CuInPI (I212121)

This crystal was derived from CuGaPI (I212121; itself made from CuInSe2 by substitution) by replacing Ga by In.

PBE: plane-wave DFT (our DFT code), gave the structure
HSE06: hybrid DFT (our DFT code), at the PBE geometry
MACE-MPA-0: machine-learned potential, relaxed for itself

Computing times, on virtual CPUs of a shared Intel Xeon (Granite Rapids) server
Method | k-points | One run
PBE (our DFT code) | 6×6×6 | 3.9 min on 1 CPU
r2SCAN (our DFT code) | 6×6×6 | 2.5 min on 2 CPUs
HSE06 (our DFT code) | 3×3×3 | 6.7 min on 1 CPU
MACE-MPA-0 | n/a | under 1 s on 1 CPU
One run is the wall time to compute the 8-atom cell from scratch, at fixed geometry with those k-points, plus any analysis of its bands, orbitals and charges, which differs between methods.

The HSE06 k-mesh misses a band edge, which was reached by a step of 0.40 eV along the PBE bands. Spin-orbit coupling is left out of the properties listed below, though the crystal holds I. The formation energy's elemental references include the I2 molecule and orthorhombic P.

The crystal is orthorhombic (I212121). Its primitive cell in extended XYZ format, in Å:
8
Lattice="-3.0562 2.935 6.2662 3.0562 -2.935 6.2662 3.0562 2.935 -6.2662" pbc="T T T"
P 1.528 2.671 6.266
P 1.528 3.199 0
Cu 3.056 1.468 5.14
Cu 0 1.468 7.392
In 3.056 1.468 -1.038
In 0 1.468 1.038
I 1.397 0 9.399
I 1.659 0 3.133

In has 2 I at 3.05 and 2 P at 2.53 Å; Cu has 2 I at 2.85 and 2 P at 2.25 Å.

Band gap (eV): PBE gives 0.28, HSE06 gives 1.06
Formation energy (eV/atom): PBE gives −0.187, MACE-MPA-0 gives −0.209
Volume per atom (Å³): PBE gives 28.10, MACE-MPA-0 gives 27.90
Bulk modulus (GPa): PBE gives 34, MACE-MPA-0 gives 36

The PBE gap is so narrow that the bands may be crossed or inverted. Local-orbital LDA in the program CP2K disagrees on the volume per atom, giving 25.85 Å³.

At 0 K, PBE finds no imaginary vibration at the zone centre.